Relaxed structures: CaC2N2S2

The amount of Y in CaC2N2S2 was varied, by putting it in place of one Ca atom in cells of 56 and 28 atoms. In each cell the atoms and the lattice relaxed.

CaC2N2S2 (C2/c), relaxed in BEEF-vdW (VASP):
{"group": "C2/c", "cell": {"a": 10.281, "b": 6.412, "c": 7.884, "beta": 90.78}, "sites": [["C", "8f", 0.1164, 0.359, 0.6024], ["Ca", "4e", 0, 0.0901, 0.25], ["N", "8f", 0.0591, 0.2096, 0.5519], ["S", "8f", 0.1971, 0.4421, 0.173]]}

CaC2N2S2 (C2/c), relaxed in r2SCAN+D3(BJ)-ATM (our DFT code):
{"group": "C2/c", "cell": {"a": 9.649, "b": 6.385, "c": 7.714, "beta": 90.79}, "sites": [["C", "8f", 0.1166, 0.3621, 0.8985], ["Ca", "4e", 0, 0.0882, 0.25], ["N", "8f", 0.0563, 0.2145, 0.9503], ["S", "8f", 0.202, 0.4401, 0.3244]]}

Y substituting for Ca in CaC2N2S2 (C2/c), 12.5% Y, spin-polarized, relaxed in r2SCAN (our DFT code):
{"group": "C2", "cell": {"a": 15.435, "b": 12.794, "c": 12.42, "beta": 128.27}, "sites": [["C", "4c", 0.0147, 0.6974, 0.3864], ["C", "4c", 0.0155, 0.8044, 0.8842], ["C", "4c", 0.0167, 0.3045, 0.8845], ["C", "4c", 0.0186, 0.1939, 0.3871], ["C", "4c", 0.2324, 0.0538, 0.6157], ["C", "4c", 0.234, 0.5554, 0.6164], ["C", "4c", 0.2351, 0.9439, 0.117], ["C", "4c", 0.2367, 0.447, 0.1195], ["Ca", "2a", 0, 0.0803, 0], ["Ca", "2a", 0, 0.5809, 0], ["Ca", "2b", 0, 0.4191, 0.5], ["Ca", "4c", 0.247, 0.8313, 0.4986], ["Ca", "4c", 0.2483, 0.6683, 0.9974], ["N", "4c", 0.0658, 0.7749, 0.4442], ["N", "4c", 0.0718, 0.7307, 0.9438], ["N", "4c", 0.0733, 0.2687, 0.4453], ["N", "4c", 0.0733, 0.2311, 0.9448], ["N", "4c", 0.1743, 0.9801, 0.5588], ["N", "4c", 0.1787, 0.5192, 0.0577], ["N", "4c", 0.179, 0.0176, 0.0573], ["N", "4c", 0.1801, 0.4805, 0.5572], ["S", "4c", 0.0585, 0.0931, 0.6963], ["S", "4c", 0.0594, 0.5964, 0.6992], ["S", "4c", 0.0631, 0.4032, 0.2002], ["S", "4c", 0.0644, 0.903, 0.2002], ["S", "4c", 0.1809, 0.85, 0.7942], ["S", "4c", 0.1855, 0.6512, 0.3019], ["S", "4c", 0.1855, 0.3448, 0.7988], ["S", "4c", 0.1893, 0.156, 0.2994], ["Y", "2b", 0, 0.9193, 0.5]]}

Y substituting for Ca in CaC2N2S2 (C2/c), 12.5% Y, spin-polarized, relaxed in PBEsol (our DFT code) (doubtful):
{"group": "C2", "cell": {"a": 15.203, "b": 12.641, "c": 12.236, "beta": 127.91}, "sites": [["C", "4c", 0.0146, 0.6954, 0.385], ["C", "4c", 0.0153, 0.8069, 0.8827], ["C", "4c", 0.0167, 0.3069, 0.883], ["C", "4c", 0.0189, 0.1907, 0.3862], ["C", "4c", 0.2326, 0.056, 0.6165], ["C", "4c", 0.2339, 0.5577, 0.6182], ["C", "4c", 0.2358, 0.9414, 0.1192], ["C", "4c", 0.2378, 0.4452, 0.1224], ["Ca", "2a", 0, 0.0815, 0], ["Ca", "2a", 0, 0.5824, 0], ["Ca", "2b", 0, 0.4171, 0.5], ["Ca", "4c", 0.2475, 0.8327, 0.4989], ["Ca", "4c", 0.2483, 0.667, 0.9975], ["N", "4c", 0.0658, 0.7747, 0.4435], ["N", "4c", 0.0724, 0.7317, 0.9434], ["N", "4c", 0.0738, 0.2673, 0.4449], ["N", "4c", 0.074, 0.232, 0.9446], ["N", "4c", 0.1732, 0.9812, 0.558], ["N", "4c", 0.1783, 0.5183, 0.0585], ["N", "4c", 0.1791, 0.0167, 0.0584], ["N", "4c", 0.1795, 0.4811, 0.5581], ["S", "4c", 0.0586, 0.0883, 0.6988], ["S", "4c", 0.0588, 0.5925, 0.7015], ["S", "4c", 0.0633, 0.4072, 0.203], ["S", "4c", 0.0651, 0.9069, 0.2034], ["S", "4c", 0.1786, 0.8472, 0.7892], ["S", "4c", 0.1843, 0.6545, 0.2991], ["S", "4c", 0.1845, 0.3407, 0.7953], ["S", "4c", 0.1889, 0.1597, 0.2963], ["Y", "2b", 0, 0.9192, 0.5]]}

Y substituting for Ca in CaC2N2S2 (C2/c), 12.5% Y, spin-polarized, relaxed in r2SCAN+D3(BJ)-ATM (our DFT code):
{"group": "C2", "cell": {"a": 15.359, "b": 12.751, "c": 12.263, "beta": 128.19}, "sites": [["C", "4c", 0.0151, 0.6961, 0.386], ["C", "4c", 0.0157, 0.8055, 0.8841], ["C", "4c", 0.0169, 0.3057, 0.8842], ["C", "4c", 0.0185, 0.1925, 0.3865], ["C", "4c", 0.2323, 0.055, 0.6159], ["C", "4c", 0.2336, 0.5568, 0.6166], ["C", "4c", 0.2348, 0.9428, 0.1172], ["C", "4c", 0.2362, 0.4457, 0.1192], ["Ca", "2a", 0, 0.0805, 0], ["Ca", "2a", 0, 0.581, 0], ["Ca", "2b", 0, 0.4189, 0.5], ["Ca", "4c", 0.2473, 0.8315, 0.4987], ["Ca", "4c", 0.2485, 0.6683, 0.9978], ["N", "4c", 0.0663, 0.7739, 0.4442], ["N", "4c", 0.0721, 0.7315, 0.9443], ["N", "4c", 0.0733, 0.2675, 0.4453], ["N", "4c", 0.0735, 0.2321, 0.9452], ["N", "4c", 0.1741, 0.9811, 0.5584], ["N", "4c", 0.1781, 0.5182, 0.0569], ["N", "4c", 0.1787, 0.0168, 0.0569], ["N", "4c", 0.1796, 0.4816, 0.5567], ["S", "4c", 0.0592, 0.0917, 0.6985], ["S", "4c", 0.0595, 0.595, 0.7006], ["S", "4c", 0.0633, 0.4046, 0.2016], ["S", "4c", 0.0646, 0.9043, 0.2014], ["S", "4c", 0.181, 0.8484, 0.7938], ["S", "4c", 0.1854, 0.6527, 0.3007], ["S", "4c", 0.1855, 0.3436, 0.7975], ["S", "4c", 0.1892, 0.1574, 0.298], ["Y", "2b", 0, 0.9189, 0.5]]}

Y substituting for Ca in CaC2N2S2 (C2/c), 25% Y, spin-polarized, relaxed in r2SCAN (our DFT code):
{"group": "C2", "cell": {"a": 18.168, "b": 6.359, "c": 9.757, "beta": 122.36}, "sites": [["C", "4c", 0.0725, 0.9853, 0.6841], ["C", "4c", 0.0731, 0.484, 0.1928], ["C", "4c", 0.1725, 0.2653, 0.5558], ["C", "4c", 0.1769, 0.7646, 0.0639], ["Ca", "2a", 0, 0.0414, 0], ["Ca", "4c", 0.2479, 0.7125, 0.7492], ["N", "4c", 0.0936, 0.8264, 0.6492], ["N", "4c", 0.1013, 0.34, 0.1588], ["N", "4c", 0.1449, 0.4166, 0.585], ["N", "4c", 0.1504, 0.9123, 0.0981], ["S", "4c", 0.0329, 0.6784, 0.2394], ["S", "4c", 0.0444, 0.1923, 0.7413], ["S", "4c", 0.2106, 0.0662, 0.5111], ["S", "4c", 0.214, 0.5669, 0.0149], ["Y", "2b", 0, 0.5373, 0.5]]}

Y substituting for Ca in CaC2N2S2 (C2/c), 25% Y, spin-polarized, relaxed in PBEsol (our DFT code):
{"group": "C2", "cell": {"a": 17.942, "b": 6.283, "c": 9.644, "beta": 122.41}, "sites": [["C", "4c", 0.0731, 0.7628, 0.9511], ["C", "4c", 0.0732, 0.2593, 0.4603], ["C", "4c", 0.172, 0.9895, 0.7908], ["C", "4c", 0.1765, 0.4891, 0.2905], ["Ca", "2a", 0, 0.2048, 0], ["Ca", "4c", 0.2477, 0.54, 0.7464], ["N", "4c", 0.0939, 0.4221, 0.5377], ["N", "4c", 0.1028, 0.9076, 0.0449], ["N", "4c", 0.1444, 0.8349, 0.7054], ["N", "4c", 0.1495, 0.3392, 0.2011], ["S", "4c", 0.0311, 0.5679, 0.8207], ["S", "4c", 0.0465, 0.0483, 0.3469], ["S", "4c", 0.2097, 0.1919, 0.9128], ["S", "4c", 0.214, 0.6892, 0.4155], ["Y", "2b", 0, 0.7118, 0.5]]}

Y substituting for Ca in CaC2N2S2 (C2/c), 25% Y, spin-polarized, relaxed in BEEF-vdW (VASP) (doubtful):
{"group": "C2", "cell": {"a": 18.44, "b": 6.434, "c": 10.106, "beta": 122.31}, "sites": [["C", "4c", 0.0712, 0.9827, 0.68], ["C", "4c", 0.0726, 0.482, 0.1932], ["C", "4c", 0.1736, 0.2677, 0.5559], ["C", "4c", 0.177, 0.7672, 0.063], ["Ca", "2a", 0, 0.0389, 0], ["Ca", "4c", 0.2476, 0.7138, 0.7476], ["N", "4c", 0.0926, 0.8254, 0.6458], ["N", "4c", 0.0995, 0.3362, 0.16], ["N", "4c", 0.1448, 0.4172, 0.5824], ["N", "4c", 0.1511, 0.9158, 0.0958], ["S", "4c", 0.0346, 0.6767, 0.2391], ["S", "4c", 0.0424, 0.1872, 0.733], ["S", "4c", 0.2124, 0.071, 0.5152], ["S", "4c", 0.2128, 0.57, 0.016], ["Y", "2b", 0, 0.5355, 0.5]]}

Y substituting for Ca in CaC2N2S2 (C2/c), 25% Y, spin-polarized, relaxed in r2SCAN+D3(BJ)-ATM (our DFT code):
{"group": "C2", "cell": {"a": 18.032, "b": 6.339, "c": 9.653, "beta": 122.08}, "sites": [["C", "4c", 0.0729, 0.2628, 0.4606], ["C", "4c", 0.0734, 0.7638, 0.9539], ["C", "4c", 0.1722, 0.9867, 0.7894], ["C", "4c", 0.1768, 0.4873, 0.2899], ["Ca", "2a", 0, 0.2088, 0], ["Ca", "4c", 0.248, 0.5376, 0.7466], ["N", "4c", 0.0939, 0.4222, 0.5381], ["N", "4c", 0.1016, 0.9083, 0.0447], ["N", "4c", 0.1449, 0.8349, 0.7047], ["N", "4c", 0.1504, 0.3394, 0.2021], ["S", "4c", 0.0331, 0.5691, 0.8262], ["S", "4c", 0.045, 0.0556, 0.3462], ["S", "4c", 0.2099, 0.1864, 0.9109], ["S", "4c", 0.2139, 0.6852, 0.4141], ["Y", "2b", 0, 0.7126, 0.5]]}
